Crystal record: KTlCdSiS4 (I222)

This crystal was built from KTlCdSnTe4 (I222) by replacing Te by S, then replacing Sn by Si.

Structure relaxed by HSE06 in the program VASP. Also run on that structure: SCAN (VASP). Relaxed separately: r2SCAN (VASP) and the machine-learned potential PET-OMat-S+D3(BJ).

Computing times, on virtual CPUs of a shared Intel Xeon server
Method | k-points | One run
HSE06 (VASP) | 3×3×3 | not given
r2SCAN (VASP) | 5×5×5 | not given
SCAN (VASP) | 5×5×5 | not given
TASK (GPAW) | 5×5×5 | 4.7 min on 2 CPUs
TPSSh (VASP) | 3×3×3 | not given
HSE06+BSE (VASP) | 5×5×5 | not given
PET-OMat-S+D3(BJ) | n/a | under 1 s on 1 CPU
One run is the wall time to compute the 8-atom cell from scratch, at fixed geometry with those k-points, plus any analysis of its bands, orbitals and charges, which differs between methods. Semilocal runs correct the energies, forces and stresses of HSE06 (VASP) for a coarse k-mesh, and a single run's time leaves them out. The time of a method with +BSE in its name includes its semilocal bands and screening, but not the run whose gap it borrows.

Spin-orbit coupling is left out of the properties listed below, though the crystal holds Tl. The formation energy's elemental references include the S8 molecule. The HSE06 k-mesh is coarse, which can put its gap about 0.05 eV off.

The crystal is orthorhombic (I222). Its primitive cell in extended XYZ format, in Å:
8
Lattice="-3.2801 3.9006 3.8967 3.2801 -3.9006 3.8967 3.2801 3.9006 -3.8967" pbc="T T T"
K 0 0 0
Cd 0 3.901 0
Si 0 0 3.897
S 1.323 1.197 5.089
S 1.958 2.703 1.192
S 1.323 -1.197 2.704
S 1.958 5.098 -1.192
Tl 3.28 0 0

Si has 4 S at 2.15 Å.

Band gap (eV): HSE06 gives 3.82, r2SCAN gives 3.25, SCAN gives 3.21
Formation energy (eV/atom): HSE06 gives −0.840, r2SCAN gives −0.927, PET-OMat-S+D3(BJ) gives −0.879
Volume per atom (Å³): HSE06 gives 24.93, r2SCAN gives 24.47, PET-OMat-S+D3(BJ) gives 23.72
Bulk modulus (GPa): PET-OMat-S+D3(BJ) gives 33
Harmonic-mean hole mass (m_e): r2SCAN gives 1.38

In HSE06 the gap is nearly direct. Excitons were added by the Bethe-Salpeter equation (HSE06+BSE, in VASP), on r2SCAN bands moved rigidly to the gap of HSE06. In tests, such excitons' binding energies lay 10 to 90% above those of published calculations. The ions are held still. In a polar crystal their screening weakens the real binding, at times severalfold if it is well under 1 eV. The equation's k-mesh and limited bands can put its refractive index 5% off, or 10% near the absorption edge. HSE06's gap is often 1 to 3 eV too narrow in a wide-gap crystal, and about 1 eV in a thin film, which puts the excitons too low by as much, and an index up to 15% too high. In HSE06+BSE, the lowest direct exciton's binding energy is 0.46 eV, the lowest bright exciton's energy is 3.38 eV and the mean refractive index at 589 nm is 2.64. The binding energy counts from the smallest direct gap, and that exciton is bright.

At 0 K, PET-OMat-S+D3(BJ) finds no imaginary vibration in a supercell of 64 atoms.